Relaxed structures from a DFT study of Ta on Mo's site in MoS2 (P63/mmc)

They can include metastable forms and reference structures, such as a clean host or a free molecule. Learned potentials proposed many of the starting structures, and made any amorphous part.

A periodic cell (Mo17S36Ta, charge +1), relaxed in r2SCAN+rVV10:
54
Lattice="9.5196 0 0 4.7598 8.2442 0 0 0 12.4361" pbc="T T T"
S 1.624 0.9 1.543
S 7.907 0.902 1.541
S 9.524 3.703 1.541
S 4.766 0.917 1.557
S 3.175 3.666 1.56
S 6.352 3.668 1.561
S 4.765 6.415 1.562
S 7.941 6.417 1.561
S 11.11 6.418 1.557
Mo 3.183 1.825 3.104
Mo 6.329 1.826 3.103
Ta 9.514 1.828 3.104
Mo 4.755 4.577 3.102
Mo 7.929 4.592 3.103
Mo 11.103 4.593 3.103
Mo 6.354 7.319 3.103
Mo 9.517 7.327 3.104
Mo 12.68 7.317 3.104
S 3.176 3.671 4.645
S 6.349 3.672 4.644
S 4.764 6.416 4.643
S 7.937 6.419 4.646
S 1.62 0.903 4.666
S 4.765 0.921 4.651
S 7.906 0.904 4.666
S 9.522 3.707 4.665
S 11.11 6.421 4.65
S 3.174 1.827 7.776
S 6.347 1.828 7.776
S 9.52 1.829 7.776
S 4.76 4.577 7.777
S 7.933 4.577 7.776
S 11.106 4.577 7.775
S 6.347 7.325 7.777
S 9.52 7.326 7.776
S 12.694 7.325 7.775
Mo 1.592 0.921 9.326
Mo 4.765 0.921 9.326
Mo 7.938 0.921 9.326
Mo 3.178 3.669 9.326
Mo 6.352 3.669 9.326
Mo 9.525 3.669 9.325
Mo 4.765 6.417 9.326
Mo 7.938 6.417 9.326
Mo 11.111 6.417 9.325
S 3.171 1.834 10.876
S 6.345 1.834 10.876
S 9.517 1.835 10.875
S 4.757 4.582 10.875
S 7.931 4.582 10.875
S 11.103 4.583 10.875
S 6.344 7.331 10.876
S 9.518 7.33 10.876
S 12.69 7.331 10.875

A periodic cell (Mo17S36Ta, charge -1), relaxed in r2SCAN+rVV10:
54
Lattice="9.5196 0 0 4.7598 8.2442 0 0 0 12.4361" pbc="T T T"
S 1.616 0.887 1.536
S 4.76 0.901 1.55
S 7.901 0.886 1.537
S 9.519 3.683 1.537
S 3.173 3.651 1.561
S 6.346 3.653 1.56
S 4.761 6.4 1.562
S 7.935 6.4 1.559
S 11.104 6.4 1.551
Mo 3.184 1.81 3.109
Mo 6.324 1.812 3.109
Ta 9.513 1.813 3.109
Mo 4.755 4.563 3.109
Mo 7.925 4.572 3.109
Mo 11.103 4.575 3.109
Mo 6.351 7.303 3.109
Mo 9.516 7.311 3.109
Mo 12.677 7.299 3.109
S 1.617 0.886 4.682
S 4.76 0.9 4.668
S 7.901 0.885 4.681
S 3.173 3.651 4.657
S 6.346 3.652 4.657
S 9.519 3.682 4.68
S 4.761 6.399 4.656
S 7.935 6.399 4.659
S 11.105 6.399 4.666
S 3.171 1.818 7.773
S 6.345 1.818 7.773
S 9.518 1.818 7.772
S 4.758 4.566 7.772
S 7.931 4.565 7.773
S 11.104 4.565 7.773
S 6.344 7.313 7.773
S 9.518 7.314 7.773
S 12.691 7.314 7.773
Mo 1.589 0.905 9.327
Mo 4.763 0.906 9.327
Mo 7.936 0.905 9.327
Mo 3.176 3.654 9.327
Mo 6.349 3.654 9.327
Mo 9.522 3.653 9.328
Mo 4.762 6.401 9.327
Mo 7.936 6.401 9.327
Mo 11.109 6.401 9.327
S 3.171 1.817 10.882
S 6.345 1.817 10.882
S 9.518 1.816 10.882
S 4.758 4.565 10.882
S 7.931 4.564 10.881
S 11.105 4.565 10.881
S 6.344 7.313 10.881
S 9.518 7.313 10.881
S 12.691 7.313 10.881

A periodic cell (Mo17S36Ta, atomic moments summing to 0.9 μB), relaxed in r2SCAN+rVV10:
54
Lattice="9.5196 0 0 4.7598 8.2442 0 0 0 12.4361" pbc="T T T"
S 1.621 0.902 1.538
S 7.907 0.903 1.538
S 9.523 3.703 1.537
S 4.765 0.919 1.552
S 3.176 3.667 1.559
S 6.35 3.67 1.559
S 4.765 6.416 1.56
S 7.939 6.418 1.558
S 11.109 6.419 1.553
Mo 3.184 1.825 3.104
Mo 6.329 1.828 3.104
Ta 9.515 1.829 3.104
Mo 4.756 4.578 3.103
Mo 7.929 4.592 3.103
Mo 11.105 4.593 3.103
Mo 6.354 7.319 3.104
Mo 9.519 7.328 3.104
Mo 12.681 7.316 3.104
S 3.176 3.669 4.649
S 6.35 3.67 4.647
S 4.764 6.415 4.648
S 7.939 6.418 4.65
S 1.62 0.903 4.67
S 4.765 0.919 4.657
S 7.906 0.903 4.67
S 9.523 3.704 4.67
S 11.109 6.419 4.655
S 3.173 1.83 7.773
S 6.346 1.83 7.773
S 9.52 1.831 7.772
S 4.76 4.579 7.773
S 7.933 4.579 7.773
S 11.106 4.579 7.772
S 6.346 7.327 7.773
S 9.519 7.327 7.773
S 12.693 7.327 7.772
Mo 1.591 0.92 9.325
Mo 4.764 0.92 9.326
Mo 7.938 0.92 9.325
Mo 3.178 3.668 9.325
Mo 6.351 3.668 9.325
Mo 9.524 3.668 9.325
Mo 4.764 6.416 9.325
Mo 7.937 6.416 9.325
Mo 11.111 6.417 9.325
S 3.172 1.833 10.878
S 6.346 1.833 10.878
S 9.519 1.833 10.878
S 4.758 4.58 10.878
S 7.932 4.58 10.878
S 11.105 4.581 10.878
S 6.345 7.329 10.878
S 9.519 7.329 10.878
S 12.691 7.329 10.878

A periodic cell (Mo37S76Ta, atomic moments summing to 0.9 μB), relaxed in r2SCAN+rVV10:
114
Lattice="-11.1062 -8.2442 0 1.5866 -13.7404 0 -3.1732 -5.4962 12.4361" pbc="T T T"
S -7.9 -21.087 1.541
S -9.519 -18.284 1.541
S -6.347 -12.823 1.55
S -0.031 -12.843 1.54
S -6.349 -18.323 1.555
S -7.933 -15.557 1.551
S -4.767 -15.577 1.553
S -1.599 -15.582 1.553
S -9.52 -12.814 1.551
S -3.184 -12.83 1.552
S -11.106 -10.072 1.555
S -7.921 -10.083 1.551
S -4.751 -10.08 1.552
S -1.582 -10.076 1.554
S -6.331 -7.335 1.553
S -3.165 -7.329 1.552
S -0.001 -7.311 1.551
S -4.764 -4.586 1.553
S -1.588 -4.572 1.553
Ta -9.517 -20.151 3.107
Mo -6.32 -20.156 3.107
Mo -7.924 -17.38 3.106
Mo -4.765 -17.408 3.107
Mo -3.184 -14.661 3.106
Mo -0.014 -14.673 3.107
Mo -9.519 -14.639 3.106
Mo -6.347 -14.649 3.106
Mo -11.106 -11.899 3.107
Mo -7.927 -11.908 3.107
Mo -4.763 -11.91 3.106
Mo -1.608 -11.909 3.106
Mo -9.503 -9.178 3.107
Mo -6.334 -9.166 3.107
Mo -3.165 -9.161 3.106
Mo -0.007 -9.133 3.105
Mo -4.749 -6.416 3.107
Mo -1.585 -6.4 3.106
Mo -3.181 -3.668 3.107
S -7.901 -21.086 4.673
S -9.52 -18.282 4.671
S -6.35 -18.322 4.658
S -3.178 -18.325 4.66
S -11.107 -15.554 4.661
S -7.934 -15.557 4.66
S -4.768 -15.576 4.66
S -1.599 -15.581 4.66
S -9.521 -12.814 4.662
S -6.347 -12.823 4.663
S -3.185 -12.83 4.66
S -0.031 -12.842 4.673
S -11.107 -10.072 4.659
S -7.921 -10.083 4.663
S -4.751 -10.079 4.661
S -1.582 -10.075 4.658
S -6.332 -7.335 4.661
S -3.165 -7.329 4.66
S -1.589 -4.572 4.66
S -11.105 -22.9 7.771
S -9.518 -20.152 7.77
S -6.345 -20.152 7.771
S -11.105 -17.404 7.771
S -7.931 -17.404 7.771
S -4.758 -17.404 7.77
S -1.585 -17.404 7.771
S -12.692 -14.656 7.771
S -9.518 -14.656 7.771
S -6.345 -14.656 7.771
S -3.171 -14.656 7.771
S -11.105 -11.908 7.771
S -7.932 -11.908 7.771
S -4.759 -11.908 7.771
S -1.585 -11.908 7.771
S -9.519 -9.16 7.771
S -6.346 -9.16 7.77
S -3.172 -9.16 7.77
S -4.759 -6.412 7.771
Mo -9.519 -23.817 9.327
Mo -11.106 -21.069 9.327
Mo -7.933 -21.069 9.326
Mo -12.693 -18.321 9.327
Mo -9.519 -18.321 9.326
Mo -6.346 -18.32 9.327
Mo -3.173 -18.321 9.327
Mo -11.106 -15.573 9.326
Mo -7.933 -15.573 9.327
Mo -4.759 -15.573 9.326
Mo -1.586 -15.573 9.327
Mo -12.692 -12.825 9.327
Mo -9.52 -12.825 9.327
Mo -6.347 -12.825 9.327
Mo -3.173 -12.825 9.327
Mo -7.933 -10.076 9.326
Mo -4.76 -10.077 9.326
Mo -6.346 -7.328 9.326
Mo -3.173 -7.329 9.326
S -11.105 -22.899 10.883
S -7.932 -22.899 10.883
S -12.692 -20.151 10.883
S -9.518 -20.151 10.882
S -6.345 -20.151 10.882
S -11.106 -17.403 10.882
S -7.932 -17.403 10.882
S -4.758 -17.402 10.882
S -1.586 -17.403 10.883
S -12.693 -14.655 10.882
S -9.519 -14.655 10.882
S -6.345 -14.655 10.882
S -3.172 -14.655 10.883
S -11.105 -11.907 10.883
S -7.932 -11.906 10.883
S -4.759 -11.907 10.882
S -6.346 -9.159 10.882
S -3.173 -9.159 10.882
S -4.759 -6.411 10.882

A periodic cell (Mo37S76Ta, charge -1), relaxed in r2SCAN+rVV10:
114
Lattice="-11.1062 -8.2442 0 1.5866 -13.7404 0 -3.1732 -5.4962 12.4361" pbc="T T T"
S -7.905 -21.085 1.537
S -9.52 -18.288 1.537
S -0.03 -12.842 1.537
S -6.346 -18.321 1.557
S -7.932 -15.564 1.552
S -4.764 -15.574 1.554
S -1.596 -15.58 1.552
S -9.52 -12.822 1.554
S -6.348 -12.825 1.552
S -3.184 -12.828 1.552
S -11.108 -10.078 1.557
S -7.928 -10.084 1.552
S -4.759 -10.079 1.554
S -1.589 -10.076 1.557
S -6.337 -7.332 1.552
S -3.171 -7.329 1.553
S -0.003 -7.319 1.552
S -4.763 -4.584 1.553
S -1.59 -4.577 1.553
Ta -9.522 -20.154 3.109
Mo -6.328 -20.154 3.109
Mo -7.925 -17.389 3.109
Mo -4.761 -17.406 3.109
Mo -9.521 -14.653 3.108
Mo -6.348 -14.653 3.109
Mo -3.179 -14.66 3.109
Mo -0.011 -14.674 3.108
Mo -11.109 -11.909 3.108
Mo -7.93 -11.911 3.109
Mo -4.765 -11.912 3.109
Mo -1.607 -11.909 3.109
Mo -9.511 -9.176 3.109
Mo -6.344 -9.163 3.109
Mo -3.174 -9.161 3.109
Mo -0.01 -9.145 3.109
Mo -4.756 -6.417 3.109
Mo -1.587 -6.407 3.108
Mo -3.18 -3.667 3.108
S -7.905 -21.085 4.681
S -9.52 -18.288 4.681
S -6.346 -18.32 4.661
S -3.176 -18.324 4.664
S -11.11 -15.563 4.665
S -7.932 -15.564 4.666
S -4.764 -15.574 4.664
S -1.595 -15.58 4.665
S -9.521 -12.822 4.663
S -6.348 -12.825 4.666
S -3.184 -12.828 4.665
S -0.03 -12.842 4.681
S -11.108 -10.078 4.661
S -7.928 -10.083 4.666
S -4.759 -10.079 4.664
S -1.589 -10.076 4.661
S -6.337 -7.332 4.666
S -3.17 -7.329 4.664
S -1.59 -4.577 4.664
S -11.106 -22.901 7.771
S -9.519 -20.152 7.769
S -6.345 -20.151 7.771
S -11.106 -17.404 7.771
S -7.932 -17.404 7.771
S -4.758 -17.404 7.771
S -1.586 -17.404 7.772
S -12.692 -14.655 7.772
S -9.519 -14.656 7.771
S -6.345 -14.656 7.772
S -3.172 -14.656 7.772
S -11.106 -11.908 7.772
S -7.933 -11.908 7.771
S -4.759 -11.908 7.772
S -1.586 -11.908 7.771
S -9.519 -9.16 7.771
S -6.346 -9.16 7.771
S -3.173 -9.16 7.771
S -4.759 -6.411 7.772
Mo -9.519 -23.816 9.327
Mo -11.105 -21.068 9.326
Mo -7.932 -21.068 9.326
Mo -12.692 -18.32 9.327
Mo -9.519 -18.32 9.326
Mo -6.345 -18.32 9.327
Mo -3.172 -18.32 9.328
Mo -11.106 -15.572 9.327
Mo -7.932 -15.572 9.327
Mo -4.759 -15.572 9.327
Mo -1.586 -15.572 9.328
Mo -12.692 -12.824 9.328
Mo -9.519 -12.824 9.328
Mo -6.346 -12.824 9.327
Mo -3.172 -12.824 9.327
Mo -7.932 -10.075 9.327
Mo -4.759 -10.075 9.327
Mo -6.345 -7.327 9.327
Mo -3.172 -7.328 9.327
S -11.105 -22.9 10.883
S -7.932 -22.9 10.882
S -12.692 -20.152 10.883
S -9.519 -20.152 10.882
S -6.346 -20.152 10.883
S -11.106 -17.404 10.883
S -7.933 -17.404 10.882
S -4.759 -17.403 10.883
S -1.586 -17.404 10.885
S -12.692 -14.656 10.883
S -9.519 -14.656 10.883
S -6.346 -14.656 10.883
S -3.173 -14.656 10.883
S -11.105 -11.907 10.883
S -7.932 -11.907 10.883
S -4.759 -11.908 10.883
S -6.346 -9.16 10.883
S -3.173 -9.16 10.883
S -4.759 -6.412 10.883

A periodic cell (Mo17S36Ta, charge +1), relaxed in HSE06:
54
Lattice="9.5196 0 0 4.7598 8.2442 0 0 0 12.4361" pbc="T T T"
S 1.622 0.899 1.562
S 4.765 0.916 1.576
S 7.906 0.901 1.56
S 3.174 3.664 1.579
S 6.35 3.667 1.58
S 9.523 3.701 1.56
S 4.764 6.414 1.581
S 7.939 6.416 1.58
S 11.109 6.417 1.576
Mo 3.183 1.825 3.104
Mo 6.329 1.826 3.103
Ta 9.513 1.828 3.104
Mo 4.755 4.577 3.102
Mo 7.929 4.592 3.103
Mo 11.103 4.593 3.103
Mo 6.354 7.318 3.103
Mo 9.517 7.327 3.104
Mo 12.679 7.317 3.104
S 1.619 0.902 4.647
S 4.764 0.92 4.632
S 7.905 0.903 4.647
S 3.174 3.67 4.626
S 6.348 3.671 4.625
S 9.521 3.706 4.646
S 4.763 6.415 4.624
S 7.936 6.418 4.627
S 11.108 6.42 4.631
S 3.175 1.828 7.795
S 6.348 1.829 7.795
S 9.522 1.83 7.794
S 4.762 4.578 7.795
S 7.935 4.578 7.795
S 11.108 4.578 7.794
S 6.349 7.326 7.795
S 9.521 7.327 7.795
S 12.695 7.327 7.794
Mo 1.592 0.921 9.326
Mo 4.765 0.921 9.327
Mo 7.939 0.921 9.326
Mo 3.178 3.669 9.326
Mo 6.352 3.669 9.326
Mo 9.525 3.669 9.325
Mo 4.765 6.417 9.326
Mo 7.938 6.417 9.326
Mo 11.111 6.417 9.325
S 3.172 1.835 10.858
S 6.346 1.835 10.857
S 9.519 1.836 10.857
S 4.758 4.583 10.856
S 7.933 4.583 10.856
S 11.104 4.584 10.856
S 6.345 7.332 10.857
S 9.519 7.331 10.857
S 12.691 7.332 10.857

A periodic cell (Mo17S36Ta, net moment 1 μB), relaxed in HSE06:
54
Lattice="9.5196 0 0 4.7598 8.2442 0 0 0 12.4361" pbc="T T T"
S 1.62 0.901 1.557
S 4.763 0.917 1.571
S 7.905 0.902 1.557
S 3.174 3.666 1.578
S 6.349 3.668 1.578
S 9.522 3.702 1.556
S 4.763 6.415 1.579
S 7.938 6.417 1.577
S 11.107 6.418 1.572
Mo 3.184 1.825 3.104
Mo 6.329 1.828 3.104
Ta 9.515 1.829 3.104
Mo 4.756 4.578 3.103
Mo 7.929 4.592 3.103
Mo 11.105 4.593 3.103
Mo 6.354 7.319 3.104
Mo 9.518 7.328 3.104
Mo 12.681 7.316 3.104
S 4.763 0.918 4.638
S 3.174 3.668 4.63
S 6.349 3.669 4.628
S 4.763 6.414 4.629
S 7.937 6.417 4.631
S 11.108 6.418 4.636
S 1.619 0.901 4.651
S 7.905 0.902 4.651
S 9.521 3.703 4.651
S 3.175 1.831 7.792
S 6.348 1.831 7.792
S 9.521 1.832 7.791
S 4.761 4.58 7.792
S 7.934 4.58 7.792
S 11.108 4.58 7.791
S 6.348 7.328 7.792
S 9.521 7.328 7.792
S 12.694 7.328 7.792
Mo 1.591 0.921 9.325
Mo 4.764 0.92 9.326
Mo 7.938 0.921 9.325
Mo 3.178 3.669 9.325
Mo 6.351 3.669 9.325
Mo 9.524 3.669 9.325
Mo 4.764 6.417 9.325
Mo 7.938 6.417 9.325
Mo 11.111 6.417 9.325
S 3.173 1.834 10.859
S 6.347 1.834 10.859
S 9.52 1.834 10.859
S 4.76 4.582 10.859
S 7.934 4.582 10.859
S 11.106 4.582 10.859
S 6.346 7.33 10.859
S 9.52 7.33 10.859
S 12.693 7.33 10.859

A periodic cell (Mo17S36Ta, charge -1), relaxed in HSE06:
54
Lattice="9.5196 0 0 4.7598 8.2442 0 0 0 12.4361" pbc="T T T"
S 1.615 0.886 1.555
S 4.759 0.899 1.568
S 7.9 0.885 1.556
S 3.171 3.65 1.58
S 6.344 3.651 1.579
S 9.518 3.682 1.556
S 4.759 6.398 1.581
S 7.933 6.398 1.578
S 11.103 6.398 1.57
Mo 3.183 1.81 3.109
Mo 6.324 1.812 3.109
Ta 9.512 1.812 3.109
Mo 4.755 4.563 3.109
Mo 7.925 4.572 3.109
Mo 11.102 4.575 3.109
Mo 6.351 7.303 3.109
Mo 9.516 7.31 3.109
Mo 12.676 7.299 3.109
S 4.759 0.899 4.65
S 3.171 3.65 4.638
S 6.345 3.651 4.638
S 4.759 6.398 4.637
S 7.934 6.397 4.64
S 11.103 6.398 4.647
S 1.615 0.885 4.663
S 7.899 0.884 4.662
S 9.518 3.681 4.661
S 3.173 1.819 7.792
S 6.346 1.819 7.792
S 9.519 1.819 7.791
S 4.759 4.567 7.791
S 7.932 4.566 7.792
S 11.106 4.566 7.792
S 6.346 7.314 7.792
S 9.519 7.315 7.792
S 12.693 7.315 7.792
Mo 1.589 0.905 9.327
Mo 4.763 0.906 9.328
Mo 7.936 0.906 9.327
Mo 3.176 3.654 9.327
Mo 6.349 3.654 9.327
Mo 9.523 3.654 9.328
Mo 4.763 6.401 9.327
Mo 7.936 6.401 9.327
Mo 11.109 6.401 9.327
S 3.173 1.818 10.863
S 6.347 1.818 10.863
S 9.52 1.818 10.863
S 4.76 4.566 10.864
S 7.933 4.566 10.863
S 11.106 4.566 10.863
S 6.346 7.314 10.862
S 9.52 7.314 10.862
S 12.693 7.314 10.862

A periodic cell (Mo17S36Ta, charge +1), relaxed in DD-RSH-CAM:
54
Lattice="9.5196 0 0 4.7598 8.2442 0 0 0 12.4361" pbc="T T T"
S 1.622 0.899 1.562
S 4.765 0.916 1.576
S 7.906 0.901 1.56
S 3.174 3.664 1.58
S 6.351 3.667 1.581
S 9.523 3.701 1.561
S 4.764 6.414 1.582
S 7.939 6.416 1.58
S 11.109 6.417 1.577
Mo 3.183 1.825 3.104
Mo 6.329 1.826 3.103
Ta 9.513 1.827 3.104
Mo 4.754 4.577 3.102
Mo 7.928 4.592 3.103
Mo 11.103 4.593 3.103
Mo 6.354 7.318 3.103
Mo 9.517 7.327 3.104
Mo 12.679 7.317 3.104
S 1.619 0.902 4.647
S 4.764 0.921 4.632
S 7.905 0.903 4.647
S 3.174 3.67 4.626
S 6.348 3.671 4.624
S 9.521 3.706 4.645
S 4.763 6.415 4.624
S 7.936 6.418 4.627
S 11.108 6.42 4.631
S 3.175 1.828 7.795
S 6.348 1.829 7.795
S 9.522 1.83 7.795
S 4.761 4.578 7.796
S 7.935 4.578 7.795
S 11.108 4.578 7.794
S 6.349 7.326 7.796
S 9.521 7.327 7.795
S 12.695 7.326 7.795
Mo 1.592 0.921 9.326
Mo 4.765 0.921 9.327
Mo 7.939 0.921 9.326
Mo 3.178 3.669 9.326
Mo 6.352 3.669 9.326
Mo 9.525 3.669 9.325
Mo 4.765 6.418 9.326
Mo 7.939 6.417 9.326
Mo 11.111 6.417 9.325
S 3.172 1.835 10.857
S 6.346 1.835 10.857
S 9.519 1.836 10.856
S 4.758 4.583 10.856
S 7.933 4.583 10.856
S 11.104 4.584 10.856
S 6.345 7.332 10.856
S 9.519 7.331 10.856
S 12.691 7.332 10.856

A periodic cell (Mo17S36Ta, net moment 1 μB), relaxed in DD-RSH-CAM:
54
Lattice="9.5196 0 0 4.7598 8.2442 0 0 0 12.4361" pbc="T T T"
S 1.62 0.901 1.558
S 4.764 0.917 1.571
S 7.905 0.902 1.557
S 3.174 3.666 1.578
S 6.349 3.669 1.579
S 9.522 3.702 1.557
S 4.764 6.415 1.579
S 7.938 6.417 1.577
S 11.108 6.418 1.572
Mo 3.184 1.825 3.104
Mo 6.329 1.827 3.104
Ta 9.515 1.829 3.104
Mo 4.756 4.578 3.103
Mo 7.929 4.592 3.103
Mo 11.105 4.593 3.103
Mo 6.354 7.319 3.104
Mo 9.518 7.328 3.104
Mo 12.68 7.316 3.104
S 4.764 0.918 4.637
S 3.174 3.668 4.629
S 6.349 3.669 4.628
S 4.763 6.415 4.628
S 7.937 6.417 4.63
S 11.108 6.418 4.636
S 1.619 0.902 4.651
S 7.905 0.902 4.651
S 9.522 3.703 4.651
S 3.175 1.831 7.792
S 6.348 1.831 7.792
S 9.521 1.832 7.792
S 4.761 4.58 7.792
S 7.934 4.58 7.792
S 11.107 4.58 7.792
S 6.348 7.328 7.793
S 9.521 7.328 7.792
S 12.694 7.328 7.792
Mo 1.591 0.921 9.325
Mo 4.765 0.92 9.326
Mo 7.938 0.921 9.325
Mo 3.178 3.669 9.325
Mo 6.351 3.669 9.325
Mo 9.524 3.669 9.325
Mo 4.764 6.417 9.325
Mo 7.938 6.417 9.325
Mo 11.111 6.417 9.325
S 3.173 1.834 10.859
S 6.347 1.834 10.859
S 9.52 1.834 10.859
S 4.76 4.582 10.859
S 7.933 4.582 10.858
S 11.106 4.582 10.858
S 6.346 7.33 10.858
S 9.52 7.33 10.858
S 12.693 7.33 10.858

A periodic cell (Mo17S36Ta, charge -1), relaxed in DD-RSH-CAM:
54
Lattice="9.5196 0 0 4.7598 8.2442 0 0 0 12.4361" pbc="T T T"
S 1.615 0.886 1.556
S 4.759 0.9 1.569
S 7.9 0.885 1.556
S 3.171 3.65 1.581
S 6.344 3.651 1.58
S 9.518 3.682 1.556
S 4.759 6.399 1.581
S 7.933 6.398 1.578
S 11.103 6.399 1.571
Mo 3.183 1.81 3.109
Mo 6.324 1.812 3.109
Ta 9.512 1.812 3.109
Mo 4.755 4.563 3.109
Mo 7.925 4.572 3.109
Mo 11.102 4.575 3.109
Mo 6.351 7.303 3.109
Mo 9.516 7.31 3.109
Mo 12.676 7.299 3.109
S 4.759 0.899 4.649
S 3.171 3.65 4.637
S 6.345 3.651 4.638
S 4.759 6.398 4.637
S 7.934 6.398 4.639
S 11.103 6.398 4.647
S 1.615 0.885 4.663
S 7.9 0.884 4.662
S 9.518 3.681 4.661
S 3.173 1.819 7.792
S 6.346 1.819 7.792
S 9.519 1.819 7.792
S 4.759 4.567 7.791
S 7.932 4.566 7.792
S 11.106 4.566 7.792
S 6.345 7.314 7.792
S 9.519 7.315 7.793
S 12.692 7.315 7.792
Mo 1.59 0.906 9.327
Mo 4.763 0.906 9.328
Mo 7.936 0.906 9.327
Mo 3.176 3.654 9.327
Mo 6.349 3.654 9.327
Mo 9.523 3.654 9.328
Mo 4.763 6.401 9.327
Mo 7.936 6.401 9.327
Mo 11.109 6.402 9.327
S 3.173 1.818 10.862
S 6.346 1.818 10.862
S 9.52 1.817 10.863
S 4.76 4.566 10.863
S 7.932 4.565 10.862
S 11.106 4.566 10.862
S 6.346 7.314 10.862
S 9.519 7.314 10.862
S 12.693 7.314 10.862
